Relaxed structures: Fe2PtPd3Ni6

In Fe2PtPd3Ni6, every Fe atom was replaced by Mn or Co. Each began in the structure of Fe2PtPd3Ni6, and the atoms and the lattice relaxed within its symmetry.

Fe2PtPd3Ni6 (Pmm2), spin-polarized, relaxed in SCAN (VASP):
{"group": "Pmm2", "cell": {"a": 3.623, "b": 3.676, "c": 10.978}, "sites": [["Fe", "1a", 0, 0, 0.6771], ["Fe", "1a", 0, 0, 0.9928], ["Ni", "1b", 0, 0.5, 0.5002], ["Ni", "1b", 0, 0.5, 0.8431], ["Ni", "1c", 0.5, 0, 0.1545], ["Ni", "1c", 0.5, 0, 0.8418], ["Ni", "1d", 0.5, 0.5, 0.331], ["Ni", "1d", 0.5, 0.5, 0.9922], ["Pd", "1b", 0, 0.5, 0.1538], ["Pd", "1c", 0.5, 0, 0.5056], ["Pd", "1d", 0.5, 0.5, 0.6792], ["Pt", "1a", 0, 0, 0.3287]]}
